Relaxed structures: Pb4SSeTe2

In Pb4SSeTe2, every Pb atom was replaced by Zn, Sn or Hg. Each began in the structure of Pb4SSeTe2, and the atoms and the lattice relaxed within its symmetry.

Zn4SSeTe2 (P2/m), unstable to distortion according to a learned potential, relaxed in PBE (VASP):
{"group": "P2/m", "cell": {"a": 6.676, "b": 3.85, "c": 6.882, "beta": 108.69}, "sites": [["S", "1d", 0.5, 0, 0], ["Se", "1b", 0, 0.5, 0], ["Te", "1c", 0, 0, 0.5], ["Te", "1h", 0.5, 0.5, 0.5], ["Zn", "2m", 0.2471, 0, 0.2248], ["Zn", "2n", 0.2663, 0.5, 0.7797]]}
